Relaxed structures: Li2ZrN2

Biaxial strain was applied to Li2ZrN2 in the (0001) plane. Positive strain is tensile. Indices refer to the conventional cell of the ordered crystal (P-3m1). The atoms and the rest of the lattice relaxed, so that the only stress is the imposed one.

Li2ZrN2 (P-3m1), relaxed in LDA (VASP):
{"group": "P-3m1", "cell": {"a": 3.239, "c": 5.356}, "sites": [["Li", "2d", "1/3", "2/3", 0.6161], ["N", "2d", "1/3", "2/3", 0.224], ["Zr", "1a", 0, 0, 0]]}

Li2ZrN2 (P-3m1), relaxed in r2SCAN (VASP):
{"group": "P-3m1", "cell": {"a": 3.279, "c": 5.436}, "sites": [["Li", "2d", "1/3", "2/3", 0.616], ["N", "2d", "1/3", "2/3", 0.2232], ["Zr", "1a", 0, 0, 0]]}

Li2ZrN2 (P-3m1), -1.6% biaxial strain in the (0001) plane, relaxed in PBEsol (Quantum ESPRESSO):
{"group": "P-3m1", "cell": {"a": 3.207, "c": 5.469}, "sites": [["Li", "2d", "1/3", "2/3", 0.6182], ["N", "2d", "1/3", "2/3", 0.2238], ["Zr", "1a", 0, 0, 0]]}

Li2ZrN2 (P-3m1), -1.6% biaxial strain in the (0001) plane, relaxed in LDA (VASP):
{"group": "P-3m1", "cell": {"a": 3.187, "c": 5.406}, "sites": [["Li", "2d", "1/3", "2/3", 0.6167], ["N", "2d", "1/3", "2/3", 0.2252], ["Zr", "1a", 0, 0, 0]]}

Li2ZrN2 (P-3m1), -1.6% biaxial strain in the (0001) plane, relaxed in r2SCAN (VASP):
{"group": "P-3m1", "cell": {"a": 3.227, "c": 5.483}, "sites": [["Li", "2d", "1/3", "2/3", 0.6171], ["N", "2d", "1/3", "2/3", 0.2243], ["Zr", "1a", 0, 0, 0]]}

Li2ZrN2 (P-3m1), -0.8% biaxial strain in the (0001) plane, relaxed in PBEsol (Quantum ESPRESSO):
{"group": "P-3m1", "cell": {"a": 3.233, "c": 5.444}, "sites": [["Li", "2d", "1/3", "2/3", 0.6177], ["N", "2d", "1/3", "2/3", 0.2232], ["Zr", "1a", 0, 0, 0]]}

Li2ZrN2 (P-3m1), -0.8% biaxial strain in the (0001) plane, relaxed in LDA (VASP):
{"group": "P-3m1", "cell": {"a": 3.213, "c": 5.381}, "sites": [["Li", "2d", "1/3", "2/3", 0.6164], ["N", "2d", "1/3", "2/3", 0.2246], ["Zr", "1a", 0, 0, 0]]}

Li2ZrN2 (P-3m1), -0.8% biaxial strain in the (0001) plane, relaxed in r2SCAN (VASP):
{"group": "P-3m1", "cell": {"a": 3.253, "c": 5.46}, "sites": [["Li", "2d", "1/3", "2/3", 0.617], ["N", "2d", "1/3", "2/3", 0.2237], ["Zr", "1a", 0, 0, 0]]}

Li2ZrN2 (P-3m1), +0.8% biaxial strain in the (0001) plane, relaxed in PBEsol (Quantum ESPRESSO):
{"group": "P-3m1", "cell": {"a": 3.285, "c": 5.394}, "sites": [["Li", "2d", "1/3", "2/3", 0.6169], ["N", "2d", "1/3", "2/3", 0.222], ["Zr", "1a", 0, 0, 0]]}

Li2ZrN2 (P-3m1), +0.8% biaxial strain in the (0001) plane, relaxed in LDA (VASP):
{"group": "P-3m1", "cell": {"a": 3.265, "c": 5.332}, "sites": [["Li", "2d", "1/3", "2/3", 0.6158], ["N", "2d", "1/3", "2/3", 0.2233], ["Zr", "1a", 0, 0, 0]]}

Li2ZrN2 (P-3m1), +0.8% biaxial strain in the (0001) plane, relaxed in r2SCAN (VASP):
{"group": "P-3m1", "cell": {"a": 3.306, "c": 5.41}, "sites": [["Li", "2d", "1/3", "2/3", 0.6154], ["N", "2d", "1/3", "2/3", 0.2225], ["Zr", "1a", 0, 0, 0]]}

Li2ZrN2 (P-3m1), +1.6% biaxial strain in the (0001) plane, relaxed in PBEsol (Quantum ESPRESSO):
{"group": "P-3m1", "cell": {"a": 3.311, "c": 5.371}, "sites": [["Li", "2d", "1/3", "2/3", 0.6166], ["N", "2d", "1/3", "2/3", 0.2214], ["Zr", "1a", 0, 0, 0]]}

Li2ZrN2 (P-3m1), +1.6% biaxial strain in the (0001) plane, relaxed in LDA (VASP):
{"group": "P-3m1", "cell": {"a": 3.291, "c": 5.308}, "sites": [["Li", "2d", "1/3", "2/3", 0.6155], ["N", "2d", "1/3", "2/3", 0.2226], ["Zr", "1a", 0, 0, 0]]}

Li2ZrN2 (P-3m1), +1.6% biaxial strain in the (0001) plane, relaxed in r2SCAN (VASP):
{"group": "P-3m1", "cell": {"a": 3.332, "c": 5.399}, "sites": [["Li", "2d", "1/3", "2/3", 0.6189], ["N", "2d", "1/3", "2/3", 0.2216], ["Zr", "1a", 0, 0, 0]]}

Li2ZrN2 (P-3m1), +1.6% biaxial strain in the (0001) plane, other dimensions held, relaxed in PBEsol (Quantum ESPRESSO):
{"group": "P-3m1", "cell": {"a": 3.311, "c": 5.419}, "sites": [["Li", "2d", "1/3", "2/3", 0.6178], ["N", "2d", "1/3", "2/3", 0.2204], ["Zr", "1a", 0, 0, 0]]}

Li2ZrN2 (P-3m1), +1.6% biaxial strain in the (0001) plane, other dimensions held, relaxed in LDA (VASP):
{"group": "P-3m1", "cell": {"a": 3.291, "c": 5.356}, "sites": [["Li", "2d", "1/3", "2/3", 0.6166], ["N", "2d", "1/3", "2/3", 0.2217], ["Zr", "1a", 0, 0, 0]]}

Li2ZrN2 (P-3m1), +1.6% biaxial strain in the (0001) plane, other dimensions held, relaxed in r2SCAN (VASP):
{"group": "P-3m1", "cell": {"a": 3.332, "c": 5.436}, "sites": [["Li", "2d", "1/3", "2/3", 0.6158], ["N", "2d", "1/3", "2/3", 0.2212], ["Zr", "1a", 0, 0, 0]]}
